Computed properties of Sr2PbSnF8 (P4mm)

Sr2PbSnF8 was modelled from Ba2PbSnF8 (P4mm; itself made from BaSnF4 by substitution) by replacing Ba by Sr.

How was it computed?
Structure relaxed by PBE+D3(BJ) in the program GPAW. Also run on that structure: the hybrid HSE06@PBE (GPAW).

Computing times, on virtual CPUs of a shared server
Method | k-points | One run
PBE+D3(BJ) (GPAW) | 5×5×2 | 2.5 min on 2 CPUs
MS2 (VASP) | 5×5×2 | not given
HSE06@PBE (GPAW) | 3×3×1 | 84 s on 2 CPUs
One run is the wall time to compute the 12-atom cell from scratch, at fixed geometry with those k-points, plus any analysis of its bands, orbitals and charges, which differs between methods.

A machine-learned potential finds that this structure, once disturbed, distorts and gains at least 66 meV per atom. The HSE06@PBE k-mesh misses a band edge, which was reached by a step of 0.68 eV along the PBE+D3(BJ) bands. Spin-orbit coupling is left out of the properties listed below, though the crystal holds Pb.

What does the calculation predict?
Property | PBE+D3(BJ) | HSE06@PBE
Band gap (eV) | 3.42 | 4.40
Formation energy (eV/atom) | −3.082 | n/a
Volume per atom (Å³) | 16.35 | n/a
Harmonic-mean electron mass (m_e) | 0.665 | n/a

In PBE+D3(BJ) the gap is direct; the valence edge is mainly F p and Sn s; the conduction edge is mainly Sn p, Pb p and F p.

What is known of its stability?
At 0 K, the machine-learned potential SevenNet-l3i5+D3(BJ) finds it unstable, with imaginary vibration at the zone centre (down to 44i cm⁻¹).

Where are the atoms?
The crystal is tetragonal (P4mm). Its primitive cell in JSON:
{"lattice_angstrom": [[4.4007, 0.0, 0.0], [0.0, 4.4007, 0.0], [0.0, 0.0, 10.1302]], "species": ["F", "F", "F", "F", "F", "F", "F", "F", "Sn", "Sr", "Sr", "Pb"], "fractional": [[0.0, 0.5, 0.8031], [0.5, 0.0, 0.8031], [0.5, 0.0, 0.188], [0.0, 0.5, 0.188], [0.0, 0.5, 0.4996], [0.5, 0.0, 0.4996], [0.0, 0.0, 0.3318], [0.5, 0.5, 0.6607], [0.0, 0.0, 0.1302], [0.0, 0.0, 0.6239], [0.5, 0.5, 0.3917], [0.5, 0.5, 0.8802]]}